Relaxed structures: Co3NiSi8

One point defect at a time was put into Co3NiSi8: Si vacancy (next to 3 Co and 1 Ni); Si vacancy (next to 2 Co and 2 Ni); Ni-on-Si antisite (next to 2 Co and 2 Ni). The perfect cell has 24 atoms. Its lattice was held, and the atoms relaxed.

A neutral Ni-on-Si antisite (next to 2 Co and 2 Ni) in Co3NiSi8 (Cmmm), 24-atom cell, relaxed in PBEsol:
24
Lattice="-7.5177 0 0 3.7589 -5.3263 3.7635 3.7589 5.3263 3.7635" pbc="T T T"
Ni 0 -0.022 0.035
Co -1.851 -2.636 1.882
Co 1.851 -2.636 1.882
Si -3.759 -1.356 1.882
Si 0 -1.364 1.882
Si -3.759 1.326 1.882
Si 0 1.365 1.882
Co -1.876 2.664 1.882
Co 1.876 2.664 1.882
Si -1.884 -3.984 3.736
Si 1.884 -3.984 3.736
Ni 0 -0.022 3.729
Si -1.906 -1.343 3.769
Si 1.906 -1.343 3.769
Co 3.759 -0.002 3.769
Si -1.875 1.342 3.791
Si 1.875 1.342 3.791
Si -1.853 3.984 3.758
Si 1.853 3.984 3.758
Si 0 -1.318 5.645
Si 3.759 -1.327 5.645
Ni 0 1.339 5.645
Si 3.759 1.328 5.645
Co 3.759 -0.002 7.521
